TiMo2RuCN (Imm2)

This crystal was built from TiMo2RuN2 (Imm2; itself made from Ti2N by substitution) by making a 1 + 1 superlattice of N and C (001) planes (on the ordered crystal's own axes).

How was it computed?
Structure relaxed by r2SCAN in the program VASP. Also run on that structure: revPBE (Quantum ESPRESSO). Relaxed separately: PBEsol (VASP) and the machine-learned potential PET-OMAD-S.

Computing times, on virtual CPUs of a shared server
Method | k-points | One run
r2SCAN (VASP) | 10×10×10 | not given
r2SCAN (GPAW) | 10×10×10 | 9.9 min on 8 CPUs
PBEsol (VASP) | 10×10×10 | not given
revPBE (Quantum ESPRESSO) | 10×10×10 | not given
LAK (VASP) | 10×10×10 | not given
PET-OMAD-S | n/a | under 1 s on 1 CPU
One run is the wall time to compute the 6-atom cell from scratch, at fixed geometry with those k-points, plus any analysis of its bands, orbitals and charges, which differs between methods.

The density of states is a broadened average over interpolated bands, and can be 20% or more from the value at the Fermi level itself. The formation energy's elemental references include diamond-cubic C. The k-mesh alone can make changes of about 3% in the density of states, so its trend here is hardly resolved.

Where are the atoms?
The crystal is orthorhombic (Imm2). Its primitive cell in POSCAR format:
TiMo2RuCN
1.0
4.2784 0 0
0 4.2512 0
2.1392 2.1256 3.9349
C N Ti Mo Ru
1 1 1 2 1
Direct
0.7467 0.2467 0.5065
0.002 0.002 0.9961
0.2571 0.2571 0.4859
0.7435 0.7435 0.5129
0.014 0.514 0.972
0.4867 0.9867 0.0266

What does the calculation predict?
Property | Method and value
Formation energy (eV/atom) | r2SCAN gives −0.358, PBEsol gives −0.381, PET-OMAD-S gives −0.367
Volume per atom (Å³) | r2SCAN gives 11.93, PBEsol gives 11.70, PET-OMAD-S gives 11.76
Bulk modulus (GPa) | PET-OMAD-S gives 232
Density of states within 0.4 eV of E_F (states/eV per atom) | r2SCAN gives 0.51, PBEsol gives 0.56, revPBE gives 0.56

It has no band gap in r2SCAN, and the states at the Fermi level are mainly Mo d and Ru d.

What is known of its stability?
At 0 K, PET-OMAD-S finds no imaginary vibration in a supercell of 48 atoms.